Relaxed structures: HfZrN2

Films of HfZrN2 with (010) faces were cut to different thicknesses. Each has the bulk's composition, and bare surfaces. Indices refer to the conventional cell of the ordered crystal (C2/m). On the cubic axes of the simpler crystal in which Zr and Hf aren't told apart, (010) is of the type {110}. The in-plane lattice was held at the bulk's, and all atoms relaxed.

HfZrN2 (C2/m), relaxed in PBEsol (VASP):
{"group": "C2/m", "cell": {"a": 10.597, "b": 3.197, "c": 5.547, "beta": 100.11}, "sites": [["Hf", "4i", 0.1238, 0.5, 0.8731], ["N", "2a", 0, 0, 0], ["N", "2d", 0, 0.5, 0.5], ["N", "4i", 0.2484, 0, 0.7613], ["Zr", "4i", 0.127, 0, 0.3772]]}

The (010) surface of HfZrN2 (C2/m), 4.8 Å film, relaxed in PBEsol (VASP):
24
Lattice="5.5471 -0.0001 0 -1.8593 10.4324 0 0 0 16.1976" pbc="T T F"
N 2.774 0 6.549
Hf 4.64 1.293 6.607
N 0.869 2.599 6.564
Zr 2.791 3.904 6.613
N -0.93 5.216 6.585
Zr 0.896 6.528 6.613
N 2.818 7.834 6.564
Hf -0.952 9.139 6.607
N 0 0 8.099
Zr 1.862 1.308 8.099
N 3.751 2.57 8.099
Hf 0.009 3.909 8.099
N 1.844 5.216 8.099
Hf 3.679 6.523 8.099
N -0.063 7.862 8.099
Zr 1.826 9.125 8.099
N 2.774 0 9.648
Hf 4.64 1.293 9.591
N 0.869 2.599 9.634
Zr 2.791 3.904 9.585
N -0.93 5.216 9.612
Zr 0.896 6.528 9.585
N 2.818 7.834 9.634
Hf -0.952 9.139 9.591

The (010) surface of HfZrN2 (C2/m), 6.4 Å film, relaxed in PBEsol (VASP):
32
Lattice="5.5471 -0.0001 0 -1.8593 10.4324 0 0 0 17.7964" pbc="T T F"
N 2.774 0 6.576
Hf 4.627 1.286 6.637
N 0.875 2.593 6.577
Zr 2.779 3.891 6.594
N -0.93 5.216 6.587
Zr 0.909 6.541 6.594
N 2.813 7.839 6.577
Hf -0.939 9.146 6.637
N 3.752 2.579 8.043
Hf 0.009 3.913 8.02
N 1.844 5.216 8.009
Hf 3.679 6.52 8.02
N -0.064 7.853 8.043
N 0 0 8.058
Zr 1.86 1.308 8.088
Zr 1.828 9.125 8.088
Zr 2.758 3.908 9.708
N -0.93 5.216 9.738
Zr 0.93 6.524 9.708
N 2.774 0 9.787
Hf 4.609 1.303 9.776
N 0.865 2.637 9.753
N 2.822 7.796 9.753
Hf -0.921 9.129 9.776
N 0 0 11.209
Zr 1.839 1.325 11.203
N 3.742 2.623 11.219
Hf -0.009 3.93 11.16
N 1.844 5.216 11.221
Hf 3.697 6.503 11.16
N -0.054 7.81 11.219
Zr 1.849 9.107 11.203

The (010) surface of HfZrN2 (C2/m), 8.0 Å film, relaxed in PBEsol (VASP):
40
Lattice="5.5471 -0.0001 0 -1.8593 10.4324 0 0 0 19.3951" pbc="T T F"
N 2.774 0 6.576
Hf 4.641 1.297 6.628
N 0.86 2.603 6.586
Zr 2.795 3.905 6.616
N -0.93 5.216 6.6
Zr 0.893 6.528 6.616
N 2.828 7.829 6.586
Hf -0.953 9.135 6.628
Zr 1.865 1.316 8.005
Hf 0.011 3.919 8.018
Hf 3.677 6.513 8.018
Zr 1.823 9.116 8.005
N 0 0 8.06
N 3.756 2.582 8.063
N 1.844 5.216 8.057
N -0.069 7.85 8.063
N 2.774 0 9.698
Hf 4.616 1.3 9.698
N 0.868 2.62 9.698
Zr 2.766 3.904 9.698
N -0.93 5.216 9.698
Zr 0.922 6.528 9.698
N 2.82 7.813 9.698
Hf -0.928 9.132 9.698
N 0 0 11.335
N 3.756 2.582 11.333
N 1.844 5.216 11.338
N -0.069 7.85 11.333
Zr 1.865 1.316 11.39
Hf 0.011 3.919 11.378
Hf 3.677 6.513 11.378
Zr 1.823 9.116 11.39
N 2.774 0 12.819
Hf 4.641 1.297 12.767
N 0.86 2.603 12.809
Zr 2.795 3.905 12.779
N -0.93 5.216 12.795
Zr 0.893 6.528 12.779
N 2.828 7.829 12.809
Hf -0.953 9.135 12.767
